Relaxed structures: V2WMo

In V2WMo at 3 GPa, every Mo atom was replaced by Ti or Ru. Each began in the structure of V2WMo, and the atoms and the lattice relaxed at 3 GPa within its symmetry.

V2WMo (Fm-3m), at 3 GPa, relaxed in SG4 (VASP):
{"group": "Fm-3m", "cell": {"a": 6.07}, "sites": [["Mo", "4b", 0, 0, 0.5], ["V", "8c", 0.25, 0.25, 0.25], ["W", "4a", 0, 0, 0]]}

V2WMo (Fm-3m), at 3 GPa, relaxed in r2SCAN+SOC (our DFT code):
{"group": "Fm-3m", "cell": {"a": 6.098}, "sites": [["Mo", "4b", 0, 0, 0.5], ["V", "8c", 0.25, 0.25, 0.25], ["W", "4a", 0, 0, 0]]}

V2WTi (Fm-3m), at 3 GPa, relaxed in r2SCAN (our DFT code):
{"group": "Fm-3m", "cell": {"a": 6.139}, "sites": [["Ti", "4b", 0, 0, 0.5], ["V", "8c", 0.25, 0.25, 0.25], ["W", "4a", 0, 0, 0]]}

V2WTi (Fm-3m), at 3 GPa, relaxed in PBEsol (our DFT code):
{"group": "Fm-3m", "cell": {"a": 6.091}, "sites": [["Ti", "4b", 0, 0, 0.5], ["V", "8c", 0.25, 0.25, 0.25], ["W", "4a", 0, 0, 0]]}

V2WTi (Fm-3m), at 3 GPa, relaxed in SG4 (VASP):
{"group": "Fm-3m", "cell": {"a": 6.103}, "sites": [["Ti", "4b", 0, 0, 0.5], ["V", "8c", 0.25, 0.25, 0.25], ["W", "4a", 0, 0, 0]]}

V2WTi (Fm-3m), at 3 GPa, relaxed in r2SCAN+SOC (our DFT code):
{"group": "Fm-3m", "cell": {"a": 6.138}, "sites": [["Ti", "4b", 0, 0, 0.5], ["V", "8c", 0.25, 0.25, 0.25], ["W", "4a", 0, 0, 0]]}

V2WTi (Fm-3m), at 3 GPa, relaxed in HSE06 (our DFT code):
{"group": "Fm-3m", "cell": {"a": 6.123}, "sites": [["Ti", "4b", 0, 0, 0.5], ["V", "8c", 0.25, 0.25, 0.25], ["W", "4a", 0, 0, 0]]}

V2WRu (Fm-3m), at 3 GPa, relaxed in r2SCAN (our DFT code):
{"group": "Fm-3m", "cell": {"a": 6.029}, "sites": [["Ru", "4b", 0, 0, 0.5], ["V", "8c", 0.25, 0.25, 0.25], ["W", "4a", 0, 0, 0]]}

V2WRu (Fm-3m), at 3 GPa, relaxed in PBEsol (our DFT code):
{"group": "Fm-3m", "cell": {"a": 5.995}, "sites": [["Ru", "4b", 0, 0, 0.5], ["V", "8c", 0.25, 0.25, 0.25], ["W", "4a", 0, 0, 0]]}

V2WRu (Fm-3m), at 3 GPa, relaxed in SG4 (VASP):
{"group": "Fm-3m", "cell": {"a": 6.002}, "sites": [["Ru", "4b", 0, 0, 0.5], ["V", "8c", 0.25, 0.25, 0.25], ["W", "4a", 0, 0, 0]]}

V2WRu (Fm-3m), at 3 GPa, relaxed in LDA (GPAW):
{"group": "Fm-3m", "cell": {"a": 5.949}, "sites": [["Ru", "4b", 0, 0, 0.5], ["V", "8c", 0.25, 0.25, 0.25], ["W", "4a", 0, 0, 0]]}

V2WRu (Fm-3m), at 3 GPa, relaxed in r2SCAN+SOC (our DFT code):
{"group": "Fm-3m", "cell": {"a": 6.028}, "sites": [["Ru", "4b", 0, 0, 0.5], ["V", "8c", 0.25, 0.25, 0.25], ["W", "4a", 0, 0, 0]]}

V2WRu (Fm-3m), at 3 GPa, relaxed in HSE06 (our DFT code):
{"group": "Fm-3m", "cell": {"a": 6.005}, "sites": [["Ru", "4b", 0, 0, 0.5], ["V", "8c", 0.25, 0.25, 0.25], ["W", "4a", 0, 0, 0]]}
